Relaxed structures: Si

One point defect at a time was put into pure Si: Si vacancy; Li interstitial. The perfect cell has 48 atoms. Its lattice was held, and the atoms relaxed.

A neutral Si vacancy in Si (P63/mmc), 48-atom cell, relaxed in PBEsol (VASP):
{"group": "R3", "cell": {"a": 13.255, "c": 18.981}, "sites": [["Si", "3a", 0, 0, 0.1293], ["Si", "3a", 0, 0, 0.3556], ["Si", "3a", 0, 0, 0.4802], ["Si", "3a", 0, 0, 0.6847], ["Si", "3a", 0, 0, 0.8083], ["Si", "9b", 0, 0.136, 0.9815], ["Si", "9b", 0.0002, 0.6668, 0.6462], ["Si", "9b", 0.0006, 0.6679, 0.1879], ["Si", "9b", 0.001, 0.1647, 0.8567], ["Si", "9b", 0.0034, 0.5007, 0.8121], ["Si", "9b", 0.0041, 0.1733, 0.6451], ["Si", "9b", 0.0121, 0.5056, 0.6874], ["Si", "9b", 0.1604, 0.0008, 0.1873], ["Si", "9b", 0.1647, 0.4979, 0.1873], ["Si", "9b", 0.1657, 0.4952, 0.979], ["Si", "9b", 0.1658, 0.3335, 0.3551], ["Si", "9b", 0.1667, 0.3347, 0.8133], ["Si", "9b", 0.1675, 0.8319, 0.48], ["Si", "9b", 0.1723, 0.3451, 0.6881]]}

A neutral Li interstitial in Si (P63/mmc), 48-atom cell, relaxed in PBEsol (VASP):
{"group": "R32", "cell": {"a": 13.255, "c": 18.981}, "sites": [["Li", "3a", 0, 0, 0], ["Si", "18f", 0, 0.6664, 0.0623], ["Si", "18f", 0, 0.1714, 0.9367], ["Si", "18f", 0.0001, 0.8331, 0.1037], ["Si", "18f", 0.0001, 0.1653, 0.3952], ["Si", "18f", 0.0001, 0.1656, 0.2707], ["Si", "18f", 0.0002, 0.8334, 0.7715], ["Si", "18f", 0.0003, 0.8333, 0.5623], ["Si", "18f", 0.0005, 0.3375, 0.1045]]}
